Tetragonal Ti6Rh8NiPd from first principles

Ti6Rh8NiPd was modelled from Ti3Rh4Pd (P4/mmm) by replacing 50% of the Pd by Ni in an ordered pattern.

How was it computed?
The geometry is from r2SCAN (VASP, 450 eV cutoff) under symmetry constraints. Single-point runs followed with OFR2 (VASP). Values from PBEsol (Quantum ESPRESSO) and the machine-learned potential PET-OMat-S follow a separate relaxation.

Computing times, on virtual CPUs of a shared AMD EPYC server
Method | k-points | One run
r2SCAN (VASP) | 6×6×6 | not given
r2SCAN (GPAW) | 6×6×6 | 15 min on 8 CPUs
PBEsol (Quantum ESPRESSO) | 6×6×6 | not given
OFR2 (VASP) | 6×6×6 | not given
PET-OMat-S | n/a | under 1 s on 1 CPU
One run is the wall time to compute the 16-atom cell from scratch, at fixed geometry with those k-points, plus any analysis of its bands, orbitals and charges, which differs between methods.

The properties listed below are for a state with no moment on Ni. OFR2 is an orbital-free form of r2SCAN, made for metals, which takes the density's Laplacian in place of the kinetic energy density. The density of states is a broadened average over interpolated bands, and can be 20% or more from the value at the Fermi level itself. A review of the runs doubts the density of states, as the average over energy may be far from the value at the Fermi level itself, and can even change the other way.

What does the calculation predict?
Method | Formation energy (eV/atom) | Volume per atom (Å³) | Bulk modulus (GPa) | Density of states within 0.4 eV of E_F (states/eV per atom)
r2SCAN | −0.715 | 14.37 | n/a | 0.67
PBEsol | −0.672 | 14.09 | n/a | 0.76
PET-OMat-S | −0.655 | 14.64 | 184 | n/a
OFR2 | n/a | n/a | n/a | 0.73

It has no band gap in r2SCAN, and the states at the Fermi level are mainly Rh d and Ti d.

What is known of its stability?
At 0 K, PET-OMat-S finds a vibration that is very soft or unstable.

Where are the atoms?
{"space_group": "I4/mmm (No. 139)", "abc_angstrom": [5.98, 5.98, 12.861], "angles": [90, 90, 90], "sites": [["Ti", "4d", 0, 0.5, 0.25], ["Ti", "4c", 0, 0.5, 0], ["Ti", "4e", 0, 0, 0.2316], ["Rh", "16m", 0.2616, 0.2616, 0.1324], ["Ni", "2b", 0, 0, 0.5], ["Pd", "2a", 0, 0, 0]]}